Relaxed structures: CuB2C8N8

In a sheet of CuB2C8N8, one N atom in 8 (site 1 of 3) was replaced by P or S. All runs used one cell of 19 atoms, in which the atoms and the in-plane lattice relaxed.

P substituting for N (site 1 of 3) in a sheet of CuB2C8N8, 1 in 8, spin-polarized, relaxed in HSE06:
19
Lattice="7.5568 0.0732 0 -3.4785 6.2891 0 0 0 22.7668" pbc="T T F"
N 4.234 2.342 6.425
C 4.129 2.284 7.567
B 3.999 2.212 9.125
C 2.673 1.479 9.592
C 5.235 1.439 9.766
C 4.001 3.67 9.766
N 1.727 0.955 9.975
N 6.109 0.903 10.273
N 4.012 4.695 10.273
Cu 0.002 0.001 11.361
N 0.068 1.667 12.452
N -2.031 5.461 12.452
N 2.361 5.413 12.77
C 0.081 2.697 12.949
C -1.151 4.924 12.949
C 1.409 4.886 13.133
B 0.081 4.151 13.602
C -0.052 4.078 15.162
P -0.185 4.004 16.692

P substituting for N (site 1 of 3) in a sheet of CuB2C8N8, 1 in 8, spin-polarized, relaxed in PBEsol:
19
Lattice="7.5157 0.0778 0 -3.4553 6.2471 0 0 0 22.7668" pbc="T T F"
N 4.238 2.344 6.452
C 4.121 2.279 7.604
B 3.973 2.197 9.161
C 2.643 1.462 9.602
C 5.201 1.424 9.806
C 3.97 3.649 9.806
N 1.678 0.928 9.956
N 6.085 0.88 10.314
N 3.98 4.687 10.314
Cu 0.005 0.003 11.358
N 0.083 1.639 12.41
N -2.023 5.447 12.41
N 2.395 5.404 12.797
C 0.095 2.681 12.909
C -1.134 4.902 12.909
C 1.422 4.866 13.127
B 0.09 4.129 13.565
C -0.064 4.044 15.123
P -0.215 3.96 16.664

P substituting for N (site 1 of 3) in a sheet of CuB2C8N8, 1 in 8, spin-polarized, relaxed in r2SCAN:
19
Lattice="7.5388 0.0703 0 -3.4725 6.2782 0 0 0 22.7668" pbc="T T F"
N 4.24 2.345 6.454
C 4.123 2.28 7.598
B 3.974 2.198 9.156
C 2.64 1.46 9.596
C 5.206 1.421 9.803
C 3.971 3.655 9.803
N 1.68 0.929 9.945
N 6.086 0.88 10.305
N 3.98 4.687 10.305
Cu 0.003 0.001 11.361
N 0.088 1.661 12.421
N -2.019 5.47 12.421
N 2.399 5.426 12.806
C 0.101 2.699 12.911
C -1.133 4.929 12.911
C 1.432 4.891 13.131
B 0.096 4.152 13.57
C -0.058 4.067 15.128
P -0.211 3.983 16.661

P substituting for N (site 1 of 3) in a sheet of CuB2C8N8, 1 in 8, spin-polarized, relaxed in r2SCAN+D4:
19
Lattice="7.5073 0.0628 0 -3.4641 6.2629 0 0 0 22.7668" pbc="T T F"
N 4.25 2.351 6.462
C 4.113 2.275 7.604
B 3.939 2.179 9.157
C 2.601 1.439 9.573
C 5.162 1.399 9.816
C 3.929 3.629 9.816
N 1.638 0.906 9.908
N 6.038 0.86 10.323
N 3.937 4.658 10.323
Cu 0.002 0.001 11.362
N 0.107 1.667 12.403
N -1.995 5.468 12.403
N 2.419 5.428 12.845
C 0.12 2.703 12.899
C -1.111 4.928 12.899
C 1.448 4.891 13.153
B 0.108 4.149 13.567
C -0.069 4.051 15.121
P -0.247 3.953 16.65
